Relaxed structures: Mo3W5N8

A uniaxial stress strained Mo3W5N8 along [001]. Positive strain is tensile. Indices refer to the conventional cell of the ordered crystal (C2/m). On the hexagonal axes of the simpler crystal in which W and Mo aren't told apart, [001] is of the type <0001>. The atoms and the rest of the lattice relaxed, so that the only stress is the imposed one.

Mo3W5N8 (C2/m), unstable to distortion according to a learned potential, relaxed in TPSS (VASP):
{"group": "C2/m", "cell": {"a": 9.848, "b": 5.682, "c": 5.772, "beta": 90.01}, "sites": [["Mo", "2a", 0, 0, 0], ["Mo", "2b", 0, 0.5, 0], ["Mo", "2d", 0, 0.5, 0.5], ["N", "4i", 0.1678, 0, 0.2507], ["N", "4i", 0.169, 0.5, 0.2496], ["N", "8j", 0.0852, 0.2482, 0.7492], ["W", "2c", 0, 0, 0.5], ["W", "4e", 0.25, 0.25, 0], ["W", "4f", 0.25, 0.25, 0.5]]}

Mo3W5N8 (C2/m), -2.4% uniaxial strain along [001], relaxed in PBE (VASP):
{"group": "C2/m", "cell": {"a": 9.964, "b": 5.75, "c": 5.628, "beta": 90.02}, "sites": [["Mo", "2a", 0, 0, 0], ["Mo", "2b", 0, 0.5, 0], ["Mo", "2d", 0, 0.5, 0.5], ["N", "4i", 0.1677, 0, 0.2505], ["N", "4i", 0.1689, 0.5, 0.2495], ["N", "8j", 0.085, 0.2483, 0.7494], ["W", "2c", 0, 0, 0.5], ["W", "4e", 0.25, 0.25, 0], ["W", "4f", 0.25, 0.25, 0.5]]}

Mo3W5N8 (C2/m), -2.4% uniaxial strain along [001], relaxed in TPSS (VASP):
{"group": "C2/m", "cell": {"a": 9.919, "b": 5.724, "c": 5.634, "beta": 90.01}, "sites": [["Mo", "2a", 0, 0, 0], ["Mo", "2b", 0, 0.5, 0], ["Mo", "2d", 0, 0.5, 0.5], ["N", "4i", 0.1679, 0, 0.2507], ["N", "4i", 0.1692, 0.5, 0.2496], ["N", "8j", 0.0853, 0.248, 0.7491], ["W", "2c", 0, 0, 0.5], ["W", "4e", 0.25, 0.25, 0], ["W", "4f", 0.25, 0.25, 0.5]]}

Mo3W5N8 (C2/m), -1.2% uniaxial strain along [001], relaxed in PBE (VASP):
{"group": "C2/m", "cell": {"a": 9.927, "b": 5.729, "c": 5.698, "beta": 90.02}, "sites": [["Mo", "2a", 0, 0, 0], ["Mo", "2b", 0, 0.5, 0], ["Mo", "2d", 0, 0.5, 0.5], ["N", "4i", 0.1677, 0, 0.2504], ["N", "4i", 0.1688, 0.5, 0.2495], ["N", "8j", 0.085, 0.2484, 0.7494], ["W", "2c", 0, 0, 0.5], ["W", "4e", 0.25, 0.25, 0], ["W", "4f", 0.25, 0.25, 0.5]]}

Mo3W5N8 (C2/m), -1.2% uniaxial strain along [001], relaxed in TPSS (VASP):
{"group": "C2/m", "cell": {"a": 9.882, "b": 5.702, "c": 5.703, "beta": 90.01}, "sites": [["Mo", "2a", 0, 0, 0], ["Mo", "2c", 0, 0, 0.5], ["Mo", "2d", 0, 0.5, 0.5], ["N", "4i", 0.1678, 0.5, 0.7507], ["N", "4i", 0.1691, 0, 0.7496], ["N", "8j", 0.0852, 0.2519, 0.2491], ["W", "2b", 0, 0.5, 0], ["W", "4e", 0.25, 0.25, 0], ["W", "4f", 0.25, 0.25, 0.5]]}

Mo3W5N8 (C2/m), +1.2% uniaxial strain along [001], relaxed in PBE (VASP):
{"group": "C2/m", "cell": {"a": 9.865, "b": 5.693, "c": 5.836, "beta": 90.02}, "sites": [["Mo", "2a", 0, 0, 0], ["Mo", "2b", 0, 0.5, 0], ["Mo", "2d", 0, 0.5, 0.5], ["N", "4i", 0.1676, 0, 0.2504], ["N", "4i", 0.1687, 0.5, 0.2494], ["N", "8j", 0.0849, 0.2484, 0.7494], ["W", "2c", 0, 0, 0.5], ["W", "4e", 0.25, 0.25, 0], ["W", "4f", 0.25, 0.25, 0.5]]}

Mo3W5N8 (C2/m), +1.2% uniaxial strain along [001], relaxed in TPSS (VASP):
{"group": "C2/m", "cell": {"a": 9.818, "b": 5.665, "c": 5.841, "beta": 90.02}, "sites": [["Mo", "2a", 0, 0, 0], ["Mo", "2b", 0, 0.5, 0], ["Mo", "2d", 0, 0.5, 0.5], ["N", "4i", 0.1678, 0, 0.2507], ["N", "4i", 0.169, 0.5, 0.2495], ["N", "8j", 0.0852, 0.2482, 0.7491], ["W", "2c", 0, 0, 0.5], ["W", "4e", 0.25, 0.25, 0], ["W", "4f", 0.25, 0.25, 0.5]]}

Mo3W5N8 (C2/m), +2.4% uniaxial strain along [001], relaxed in PBE (VASP):
{"group": "C2/m", "cell": {"a": 9.838, "b": 5.678, "c": 5.905, "beta": 90.02}, "sites": [["Mo", "2a", 0, 0, 0], ["Mo", "2b", 0, 0.5, 0], ["Mo", "2d", 0, 0.5, 0.5], ["N", "4i", 0.1676, 0, 0.2504], ["N", "4i", 0.1686, 0.5, 0.2494], ["N", "8j", 0.0849, 0.2485, 0.7494], ["W", "2c", 0, 0, 0.5], ["W", "4e", 0.25, 0.25, 0], ["W", "4f", 0.25, 0.25, 0.5]]}

Mo3W5N8 (C2/m), +2.4% uniaxial strain along [001], relaxed in TPSS (VASP):
{"group": "C2/m", "cell": {"a": 9.791, "b": 5.65, "c": 5.911, "beta": 90.02}, "sites": [["Mo", "2a", 0, 0, 0], ["Mo", "2b", 0, 0.5, 0], ["Mo", "2d", 0, 0.5, 0.5], ["N", "4i", 0.1678, 0, 0.2508], ["N", "4i", 0.1689, 0.5, 0.2495], ["N", "8j", 0.0851, 0.2482, 0.7491], ["W", "2c", 0, 0, 0.5], ["W", "4e", 0.25, 0.25, 0], ["W", "4f", 0.25, 0.25, 0.5]]}

Mo3W5N8 (C2/m), +2.4% uniaxial strain along [001], other dimensions held, relaxed in PBE (VASP):
{"group": "C2/m", "cell": {"a": 9.893, "b": 5.71, "c": 5.905, "beta": 90.02}, "sites": [["Mo", "2a", 0, 0, 0], ["Mo", "2b", 0, 0.5, 0], ["Mo", "2d", 0, 0.5, 0.5], ["N", "4i", 0.1677, 0, 0.2505], ["N", "4i", 0.1688, 0.5, 0.2494], ["N", "8j", 0.085, 0.2484, 0.7493], ["W", "2c", 0, 0, 0.5], ["W", "4e", 0.25, 0.25, 0], ["W", "4f", 0.25, 0.25, 0.5]]}

Mo3W5N8 (C2/m), +2.4% uniaxial strain along [001], other dimensions held, relaxed in TPSS (VASP):
{"group": "C2/m", "cell": {"a": 9.848, "b": 5.682, "c": 5.911, "beta": 90.02}, "sites": [["Mo", "2a", 0, 0, 0], ["Mo", "2b", 0, 0.5, 0], ["Mo", "2d", 0, 0.5, 0.5], ["N", "4i", 0.1678, 0, 0.2508], ["N", "4i", 0.1691, 0.5, 0.2495], ["N", "8j", 0.0852, 0.2481, 0.749], ["W", "2c", 0, 0, 0.5], ["W", "4e", 0.25, 0.25, 0], ["W", "4f", 0.25, 0.25, 0.5]]}
